Crystal record: SrRuAl2 (Cmcm)

This crystal was modelled from SrNiAl2 (Cmcm) by replacing Ni by Ru.

How was it computed?
We optimised the atoms and lattice with plane-wave r2SCAN in our DFT code, keeping the symmetry. For comparison we relaxed it with the hybrid HSE06 (our DFT code), PBEsol (our DFT code) and the machine-learned potential MACE-MPA-0.

Computing times, on virtual CPUs of a shared AMD EPYC server
Method | k-points | One run
r2SCAN (our DFT code) | 9×9×5 | 63 s on 1 CPU
r2SCAN (VASP) | 9×9×5 | not given
PBEsol (our DFT code) | 9×9×5 | 44 s on 1 CPU
r2SCAN (our DFT code, second run) | 9×9×5 | 48 s on 1 CPU
SCAN+rVV10 (VASP) | 9×9×5 | not given
M06-SX (VASP) | 8×8×4 | not given
HSE06 (our DFT code) | 7×7×4 | 45 s on 4 CPUs
MACE-MPA-0 | n/a | under 1 s on 1 CPU
PBEsol+DMFT (w2dynamics) | 8×8×6 | not given
One run is the wall time to compute the 8-atom cell from scratch, at fixed geometry with those k-points, plus any analysis of its bands, orbitals and charges, which differs between methods. M06-SX (VASP) takes its exact exchange from every second k-point along each axis. DMFT's k-points and times are for primitive cells, which can have fewer atoms, and one run covers its bands and all the iterations of its loop.

HSE06 tends to make a metal's bands too wide and its moments too large, so a GGA is often nearer to measurement. The density of states is a broadened average over interpolated bands, and can be 20% or more from the value at the Fermi level itself.

Where are the atoms?
Orthorhombic, Cmcm (No. 63), with a = 4.204 Å, b = 11.616 Å, c = 7.269 Å
Al 8f (0, 0.6842, 0.064)
Ru 4c (0, 0.2202, 1/4)
Sr 4c (0, 0.0500, 3/4)

What is known of its stability?
At 0 K, PBEsol finds no imaginary vibration at the zone centre.

What does the calculation predict?
Formation energy (eV/atom): r2SCAN gives −0.390, HSE06 gives −0.391, PBEsol gives −0.316, MACE-MPA-0 gives −0.367
Volume per atom (Å³): r2SCAN gives 22.18, HSE06 gives 22.07, PBEsol gives 21.34, MACE-MPA-0 gives 22.41
Bulk modulus (GPa): PBEsol gives 56, MACE-MPA-0 gives 51
Density of states at E_F (states/eV per atom): r2SCAN gives 0.70, HSE06 gives 0.61, PBEsol gives 0.68
Shear modulus (GPa): PBEsol gives 28, MACE-MPA-0 gives 31
Debye temperature from elasticity (K): PBEsol gives 294, MACE-MPA-0 gives 306
Highest phonon at Γ (cm⁻¹): PBEsol gives 331, MACE-MPA-0 gives 313

It has no band gap in r2SCAN. It has none in M06-SX or HSE06 either. Dynamical mean-field theory (PBEsol+DMFT in w2dynamics; U = 4.7 eV and J = 0.62 eV on Ru d) describes the paramagnet at 600 K. Such results depend on U and J. The paramagnet is a Fermi liquid. It has a mass enhancement of 1.1 and no large unscreened d moment.